Monoclinic Ti2Re2Se7Te from first principles

Ti2Re2Se7Te was derived from W2Re2Se7Te (Pm; itself made from WSe2 by substitution) by replacing W by Ti.

Structure relaxed by PBE+D3(BJ) in the program VASP. Also run on that structure: r2SCAN+rVV10 (VASP).

Computing times, on virtual CPUs of a shared server
Method | k-points | One run
PBE+D3(BJ) (VASP) | 5×9×3 | 3.7 min on 4 CPUs
r2SCAN+rVV10 (VASP) | 5×9×3 | 7.6 min on 4 CPUs
One run is the wall time to compute the 12-atom cell from scratch, at fixed geometry with those k-points, plus any analysis of its bands, orbitals and charges, which differs between methods.

A machine-learned potential finds that this structure, once disturbed, distorts and gains at least 9 meV per atom. The density of states is a broadened average over interpolated bands, and can be 20% or more from the value at the Fermi level itself.

Formation energy (eV/atom): PBE+D3(BJ) gives −0.565
Volume per atom (Å³): PBE+D3(BJ) gives 20.69
Density of states within 0.4 eV of E_F (states/eV per atom): PBE+D3(BJ) gives 0.46, r2SCAN+rVV10 gives 0.40

It has no band gap in PBE+D3(BJ), and the states at the Fermi level are mainly Ti d and Re d.

The crystal is monoclinic (Pm). Its primitive cell in extended XYZ format, in Å:
12
Lattice="6.013 0 0.006 0 3.287 0 -0.0486 0 12.5625" pbc="T T T"
Se 2.003 1.644 11.053
Se 0.982 0 4.899
Se 2.002 1.644 7.801
Se 1.025 0 1.292
Se 5.005 0 11.07
Se 5.008 0 7.797
Se 3.912 1.644 1.692
Te 3.904 1.644 4.756
Ti 0.959 0 9.43
Ti 3.973 1.644 9.435
Re 1.698 1.644 3.096
Re 5.317 0 3.089